Crystal record: Hf4Ir3Rh3 (Cmme)

Hf4Ir3Rh3 was derived from V2Rh3 (Immm) by replacing V by Hf, then making a 2 + 2 superlattice of Rh and Ir (110) planes.

Structure relaxed by r2SCAN in the program VASP. Relaxed separately: PBEsol (VASP) and the machine-learned potential PET-OMAD-S.

Computing times, on virtual CPUs of a shared Intel Xeon server
Method | k-points | One run
r2SCAN (VASP) | 6×6×3 | not given
r2SCAN (GPAW) | 6×6×3 | 50 min on 8 CPUs
PBEsol (VASP) | 6×6×3 | not given
TM (VASP) | 6×6×3 | not given
PET-OMAD-S | n/a | under 1 s on 1 CPU
One run is the wall time to compute the 20-atom cell from scratch, at fixed geometry with those k-points, plus any analysis of its bands, orbitals and charges, which differs between methods.

A machine-learned potential finds that this structure, once disturbed, distorts and gains at least 12 meV per atom. The density of states is a broadened average over interpolated bands, and can be 20% or more from the value at the Fermi level itself.

data_Hf4Ir3Rh3
_symmetry_space_group_name_H-M 'Cmme'
_symmetry_Int_Tables_number 67
_cell_length_a 4.668
_cell_length_b 15.336
_cell_length_c 9.336
_cell_angle_alpha 90
_cell_angle_beta 90
_cell_angle_gamma 90
loop_
_atom_site_label
_atom_site_fract_x
_atom_site_fract_y
_atom_site_fract_z
Hf1 0 0.1426 0.1257
Hf2 0 0.141 0.6245
Ir1 0 0.75 0.1267
Rh1 0 0.25 0.3764
Ir2 0 0.5588 0.1247
Rh2 0 0.0585 0.3754

Method | Formation energy (eV/atom) | Volume per atom (Å³) | Density of states within 0.4 eV of E_F (states/eV per atom)
r2SCAN | −0.847 | 16.71 | 0.65
PBEsol | −0.749 | 16.39 | 0.68
PET-OMAD-S | −0.725 | 16.47 | n/a

It has no band gap in r2SCAN, and the states at the Fermi level are mainly Rh d and Ir d.

At 0 K, PET-OMAD-S finds it unstable against strain.